Relaxed structures: In2GaSb3

A uniaxial stress strained In2GaSb3 along [001]. Positive strain is tensile. Indices refer to the conventional cell of the ordered crystal (Pm). On the cubic axes of the simpler crystal in which Ga and In aren't told apart, [001] is of the type <111>. The atoms and the rest of the lattice relaxed, so that the only stress is the imposed one.

In2GaSb3 (Pm), -3% uniaxial strain along [001], relaxed in PBE (VASP):
{"group": "Pm", "cell": {"a": 8.024, "b": 4.632, "c": 10.915, "beta": 90.22}, "sites": [["Ga", "1b", 0.1641, 0.5, 0.6649], ["Ga", "1b", 0.8377, 0.5, 0.3317], ["In", "1a", 0.3319, 0, 0.3358], ["In", "1a", 0.6673, 0, 0.6569], ["In", "1a", 0.9999, 0, 0.9979], ["In", "1b", 0.4997, 0.5, 0.9991], ["Sb", "1a", 0.3194, 0, 0.5946], ["Sb", "1a", 0.6665, 0, 0.9152], ["Sb", "1a", 0.99, 0, 0.2569], ["Sb", "1b", 0.1651, 0.5, 0.9105], ["Sb", "1b", 0.5127, 0.5, 0.2592], ["Sb", "1b", 0.8457, 0.5, 0.5773]]}

In2GaSb3 (Pm), -1.5% uniaxial strain along [001], relaxed in PBE (VASP):
{"group": "Pm", "cell": {"a": 7.99, "b": 4.612, "c": 11.084, "beta": 90.09}, "sites": [["Ga", "1b", 0.1636, 0.5, 0.666], ["Ga", "1b", 0.8374, 0.5, 0.3326], ["In", "1a", 0.3319, 0, 0.3373], ["In", "1a", 0.6674, 0, 0.6589], ["In", "1a", 0.9999, 0, 0.9991], ["In", "1b", 0.4994, 0.5, 0], ["Sb", "1a", 0.3197, 0, 0.5933], ["Sb", "1a", 0.6668, 0, 0.9144], ["Sb", "1a", 0.9904, 0, 0.2556], ["Sb", "1b", 0.1651, 0.5, 0.9093], ["Sb", "1b", 0.5126, 0.5, 0.2576], ["Sb", "1b", 0.8457, 0.5, 0.5759]]}

In2GaSb3 (Pm), +1.5% uniaxial strain along [001], relaxed in PBE (VASP):
{"group": "Pm", "cell": {"a": 7.942, "b": 4.577, "c": 11.422, "beta": 90.08}, "sites": [["Ga", "1b", 0.1629, 0.5, 0.6671], ["Ga", "1b", 0.8366, 0.5, 0.3339], ["In", "1a", 0.0002, 0, 0.0015], ["In", "1a", 0.3317, 0, 0.34], ["In", "1a", 0.6679, 0, 0.6617], ["In", "1b", 0.4989, 0.5, 0.0016], ["Sb", "1a", 0.3203, 0, 0.5915], ["Sb", "1a", 0.6676, 0, 0.9127], ["Sb", "1a", 0.9909, 0, 0.2541], ["Sb", "1b", 0.1652, 0.5, 0.9069], ["Sb", "1b", 0.512, 0.5, 0.2553], ["Sb", "1b", 0.8457, 0.5, 0.5737]]}

In2GaSb3 (Pm), +3% uniaxial strain along [001], relaxed in PBE (VASP):
{"group": "Pm", "cell": {"a": 7.92, "b": 4.565, "c": 11.591, "beta": 90.08}, "sites": [["Ga", "1b", 0.1627, 0.5, 0.6673], ["Ga", "1b", 0.8363, 0.5, 0.3343], ["In", "1a", 0.0005, 0, 0.0024], ["In", "1a", 0.3318, 0, 0.341], ["In", "1a", 0.6683, 0, 0.6629], ["In", "1b", 0.4988, 0.5, 0.0022], ["Sb", "1a", 0.3206, 0, 0.5908], ["Sb", "1a", 0.6679, 0, 0.9122], ["Sb", "1a", 0.9911, 0, 0.2535], ["Sb", "1b", 0.1651, 0.5, 0.906], ["Sb", "1b", 0.5116, 0.5, 0.2544], ["Sb", "1b", 0.8454, 0.5, 0.573]]}

In2GaSb3 (Pm), +3% uniaxial strain along [001], other dimensions held, relaxed in PBE (VASP):
{"group": "Pm", "cell": {"a": 7.967, "b": 4.591, "c": 11.591, "beta": 90.09}, "sites": [["Ga", "1b", 0.1629, 0.5, 0.6673], ["Ga", "1b", 0.8363, 0.5, 0.3343], ["In", "1a", 0.0003, 0, 0.0019], ["In", "1a", 0.3318, 0, 0.3405], ["In", "1a", 0.6681, 0, 0.6626], ["In", "1b", 0.499, 0.5, 0.0018], ["Sb", "1a", 0.3206, 0, 0.5909], ["Sb", "1a", 0.6677, 0, 0.9124], ["Sb", "1a", 0.991, 0, 0.2537], ["Sb", "1b", 0.1652, 0.5, 0.9065], ["Sb", "1b", 0.5117, 0.5, 0.2547], ["Sb", "1b", 0.8454, 0.5, 0.5735]]}
